Relaxed structures: CaMg2Sb2

The amount of Ge in CaMg2Sb2 was varied, by putting it in place of one Sb atom in cells of 30, 15 and 10 atoms. In each cell the atoms and the lattice relaxed.

CaMg2Sb2 (P-3m1), relaxed in LAK (VASP):
{"group": "P-3m1", "cell": {"a": 4.7, "c": 7.654}, "sites": [["Ca", "1a", 0, 0, 0], ["Mg", "2d", "1/3", "2/3", 0.6286], ["Sb", "2d", "1/3", "2/3", 0.2466]]}

Ge substituting for Sb in CaMg2Sb2 (P-3m1), 8.33% Ge, relaxed in PBEsol (VASP):
{"group": "P31m", "cell": {"a": 8.006, "c": 14.837}, "sites": [["Ca", "3c", 0, 0.3219, 0.9946], ["Ca", "3c", 0, 0.3325, 0.5014], ["Ge", "1a", 0, 0, 0.8807], ["Mg", "1a", 0, 0, 0.1819], ["Mg", "1a", 0, 0, 0.6929], ["Mg", "2b", "1/3", "2/3", 0.1822], ["Mg", "2b", "1/3", "2/3", 0.6854], ["Mg", "3c", 0, 0.6665, 0.315], ["Mg", "3c", 0, 0.6839, 0.8206], ["Sb", "1a", 0, 0, 0.3784], ["Sb", "2b", "1/3", "2/3", 0.3794], ["Sb", "2b", "1/3", "2/3", 0.8792], ["Sb", "3c", 0, 0.6645, 0.1182], ["Sb", "3c", 0, 0.6682, 0.6214]]}

Ge substituting for Sb in CaMg2Sb2 (P-3m1), 8.33% Ge, relaxed in LAK (VASP):
{"group": "P31m", "cell": {"a": 8.105, "c": 15.205}, "sites": [["Ca", "3c", 0, 0.3168, 0.9939], ["Ca", "3c", 0, 0.3314, 0.5011], ["Ge", "1a", 0, 0, 0.8771], ["Mg", "1a", 0, 0, 0.1839], ["Mg", "1a", 0, 0, 0.6944], ["Mg", "2b", "1/3", "2/3", 0.1835], ["Mg", "2b", "1/3", "2/3", 0.6871], ["Mg", "3c", 0, 0.6665, 0.3136], ["Mg", "3c", 0, 0.6837, 0.8191], ["Sb", "1a", 0, 0, 0.3761], ["Sb", "2b", "1/3", "2/3", 0.3769], ["Sb", "2b", "1/3", "2/3", 0.8771], ["Sb", "3c", 0, 0.6646, 0.1213], ["Sb", "3c", 0, 0.668, 0.6242]]}

Ge substituting for Sb in CaMg2Sb2 (P-3m1), 16.7% Ge, relaxed in PBEsol (VASP):
{"group": "P31m", "cell": {"a": 7.996, "c": 7.339}, "sites": [["Ca", "3c", 0, 0.3218, 0.0082], ["Ge", "1a", 0, 0, 0.2407], ["Mg", "1a", 0, 0, 0.6198], ["Mg", "2b", "1/3", "2/3", 0.633], ["Mg", "3c", 0, 0.6832, 0.36], ["Sb", "2b", "1/3", "2/3", 0.2409], ["Sb", "3c", 0, 0.6661, 0.7624]]}

Ge substituting for Sb in CaMg2Sb2 (P-3m1), 16.7% Ge, relaxed in LAK (VASP):
{"group": "P31m", "cell": {"a": 8.064, "c": 7.585}, "sites": [["Ca", "3c", 0, 0.3229, 0.0091], ["Ge", "1a", 0, 0, 0.2448], ["Mg", "1a", 0, 0, 0.6128], ["Mg", "2b", "1/3", "2/3", 0.6293], ["Mg", "3c", 0, 0.6843, 0.365], ["Sb", "2b", "1/3", "2/3", 0.2477], ["Sb", "3c", 0, 0.6671, 0.7554]]}

Ge substituting for Sb in CaMg2Sb2 (P-3m1), 25% Ge, relaxed in PBEsol (VASP):
10
Lattice="-2.2934 3.9723 0 -2.2934 -3.9723 0 0 0 14.7071" pbc="T T T"
Ca 0 0 0.152
Ge -2.293 -1.324 1.748
Mg -2.293 1.324 2.553
Mg -2.293 -1.324 4.481
Sb -2.293 1.324 5.535
Ca 0 0 7.32
Sb -2.293 -1.324 9.152
Mg -2.293 1.324 10.115
Mg -2.293 -1.324 12.083
Sb -2.293 1.324 13.041

Ge substituting for Sb in CaMg2Sb2 (P-3m1), 25% Ge, relaxed in LAK (VASP):
10
Lattice="-2.3167 4.0127 0 -2.3167 -4.0127 0 0 0 15.1749" pbc="T T T"
Ca 0 0 0.124
Ge -2.317 -1.338 1.882
Mg -2.317 1.338 2.713
Mg -2.317 -1.338 4.624
Sb -2.317 1.338 5.688
Ca 0 0 7.566
Sb -2.317 -1.338 9.466
Mg -2.317 1.338 10.443
Mg -2.317 -1.338 12.411
Sb -2.317 1.338 13.37
